Relaxed structures: Y2Sc3InN6

One point defect at a time was put into Y2Sc3InN6: N vacancy (next to 1 In, 3 Sc and 2 Y); N vacancy (next to 2 Sc and 4 Y); Sc-on-Y antisite. The perfect cell has 24 atoms. Its lattice was held, and the atoms relaxed.

Y2Sc3InN6 (P2/m), relaxed in r2SCAN:
{"group": "P2/m", "cell": {"a": 5.738, "b": 3.307, "c": 8.041, "beta": 90.04}, "sites": [["In", "1a", 0, 0, 0], ["N", "1c", 0, 0, 0.5], ["N", "1h", 0.5, 0.5, 0.5], ["N", "2m", 0.3525, 0, 0.1624], ["N", "2n", 0.1815, 0.5, 0.8324], ["Sc", "1e", 0.5, 0.5, 0], ["Sc", "2m", 0.3373, 0, 0.6705], ["Y", "2n", 0.1672, 0.5, 0.3297]]}

Y2Sc3InN6 (P2/m), relaxed in PBEsol:
{"group": "P2/m", "cell": {"a": 5.704, "b": 3.286, "c": 7.983, "beta": 90.02}, "sites": [["In", "1a", 0, 0, 0], ["N", "1c", 0, 0, 0.5], ["N", "1h", 0.5, 0.5, 0.5], ["N", "2m", 0.3538, 0, 0.1628], ["N", "2n", 0.1826, 0.5, 0.8314], ["Sc", "1e", 0.5, 0.5, 0], ["Sc", "2m", 0.3371, 0, 0.6698], ["Y", "2n", 0.1671, 0.5, 0.3292]]}

A neutral N vacancy (next to 1 In, 3 Sc and 2 Y) in Y2Sc3InN6 (P2/m), 24-atom cell, relaxed in r2SCAN:
23
Lattice="0 -6.6136 0 5.7381 -3.3068 -0.002 -0.0029 3.3068 8.0413" pbc="T T T"
Sc 2.833 -8.166 0.071
Sc 2.833 -5.062 0.071
N 1.987 -6.614 1.271
N 2.04 -3.307 1.277
N 4.683 -8.248 1.375
N 4.683 -4.979 1.375
Y 0.95 -4.95 2.638
Sc 3.791 -3.307 2.642
Y 0.95 -1.663 2.638
Sc 3.821 -6.614 2.722
N 5.732 -6.614 4.036
N 2.886 -4.971 4.035
N 2.886 -1.643 4.035
N 0.026 0 4.053
Sc 1.828 0 5.273
Y 4.812 -4.935 5.375
Sc 1.952 -3.307 5.39
Y 4.812 -1.679 5.375
N 1.133 -1.589 6.653
N 1.133 1.589 6.653
N 3.75 -3.307 6.767
In 0.039 0 8.03
In 5.556 0 7.986

A neutral N vacancy (next to 1 In, 3 Sc and 2 Y) in Y2Sc3InN6 (P2/m), 24-atom cell, relaxed in PBEsol:
23
Lattice="0 -6.5722 0 5.7035 -3.2861 -0.0009 -0.0014 3.2861 7.9834" pbc="T T T"
Sc 2.818 -8.118 0.068
Sc 2.818 -5.027 0.068
N 1.983 -6.572 1.265
N 2.037 -3.286 1.272
N 4.647 -8.197 1.377
N 4.647 -4.947 1.377
Y 0.942 -4.919 2.615
Sc 3.768 -3.286 2.625
Y 0.942 -1.653 2.615
Sc 3.795 -6.572 2.703
N 5.701 -6.572 4.009
N 2.868 -4.941 4.009
N 2.868 -1.631 4.009
N 0.027 0 4.028
Sc 1.822 0 5.229
Y 4.785 -4.904 5.34
Sc 1.941 -3.286 5.345
Y 4.785 -1.668 5.34
N 1.131 -1.58 6.599
N 1.131 1.58 6.599
N 3.719 -3.286 6.715
In 5.53 0 7.926
In 0.038 0 7.972

A neutral N vacancy (next to 2 Sc and 4 Y) in Y2Sc3InN6 (P2/m), 24-atom cell, relaxed in r2SCAN:
{"group": "C2/m", "cell": {"a": 11.476, "b": 6.614, "c": 9.875, "beta": 125.48}, "sites": [["In", "4i", 0.2491, 0.5, 0.0007], ["N", "2d", 0, 0.5, 0.5], ["N", "4f", 0.25, 0.25, 0.5], ["N", "4i", 0.156, 0.5, 0.1612], ["N", "4i", 0.159, 0, 0.164], ["N", "8j", 0.0749, 0.2473, 0.8318], ["Sc", "4g", 0, 0.2555, 0], ["Sc", "4i", 0.0856, 0, 0.3191], ["Sc", "4i", 0.0872, 0.5, 0.3353], ["Y", "8j", 0.1704, 0.2527, 0.6732]]}

A neutral N vacancy (next to 2 Sc and 4 Y) in Y2Sc3InN6 (P2/m), 24-atom cell, relaxed in PBEsol:
{"group": "C2/m", "cell": {"a": 11.407, "b": 6.572, "c": 9.81, "beta": 125.53}, "sites": [["In", "4i", 0.2489, 0.5, 0.0003], ["N", "2d", 0, 0.5, 0.5], ["N", "4f", 0.25, 0.25, 0.5], ["N", "4i", 0.1554, 0.5, 0.1615], ["N", "4i", 0.1589, 0, 0.1647], ["N", "8j", 0.0738, 0.2471, 0.8307], ["Sc", "4g", 0, 0.2555, 0], ["Sc", "4i", 0.086, 0, 0.3198], ["Sc", "4i", 0.0875, 0.5, 0.3358], ["Y", "8j", 0.1704, 0.2526, 0.6736]]}

A neutral Sc-on-Y antisite in Y2Sc3InN6 (P2/m), 24-atom cell, relaxed in r2SCAN:
24
Lattice="0 -6.6136 0 5.7381 -3.3068 -0.002 -0.0029 3.3068 8.0413" pbc="T T T"
In 0.004 -6.596 0.022
Sc 2.835 -4.96 0.025
In 0.004 -3.324 0.022
N 1.993 -6.566 1.342
N 4.69 -4.96 1.348
N 1.993 -3.355 1.342
N 4.749 -8.267 1.389
Sc 3.803 -6.621 2.632
Sc 3.803 -3.299 2.632
Y 0.961 -1.653 2.637
Sc 0.976 -4.96 2.704
N 2.822 -4.96 3.989
N 0.034 -3.349 3.991
N 2.87 -1.653 4.02
N 0.034 0.042 3.991
Y 4.777 -4.96 5.362
Sc 1.928 -3.31 5.366
Y 4.783 -1.653 5.387
Sc 1.928 0.003 5.366
N 3.713 -3.328 6.733
N 1.029 -1.653 6.676
N 3.713 0.022 6.733
N 1.043 1.653 6.712
Sc 2.863 -4.96 8.014

A neutral Sc-on-Y antisite in Y2Sc3InN6 (P2/m), 24-atom cell, relaxed in PBEsol:
24
Lattice="0 -6.5722 0 5.7035 -3.2861 -0.0009 -0.0014 3.2861 7.9834" pbc="T T T"
In 0.004 -6.555 0.02
Sc 2.817 -4.929 0.025
In 0.004 -3.303 0.02
N 1.988 -6.524 1.336
N 4.656 -4.929 1.346
N 1.988 -3.334 1.336
N 4.716 -8.215 1.387
Sc 3.783 -6.58 2.62
Sc 3.783 -3.278 2.62
Y 0.954 -1.643 2.613
Sc 0.971 -4.929 2.682
N 2.806 -4.929 3.961
N 0.034 -3.328 3.962
N 2.853 -1.643 3.991
N 0.034 0.042 3.962
Y 4.75 -4.929 5.327
Sc 1.917 -3.29 5.323
Sc 1.917 0.003 5.323
Y 4.756 -1.643 5.354
N 1.031 -1.643 6.619
N 3.684 -3.307 6.682
N 3.684 0.021 6.682
N 1.044 1.643 6.656
Sc 2.848 -4.929 7.961
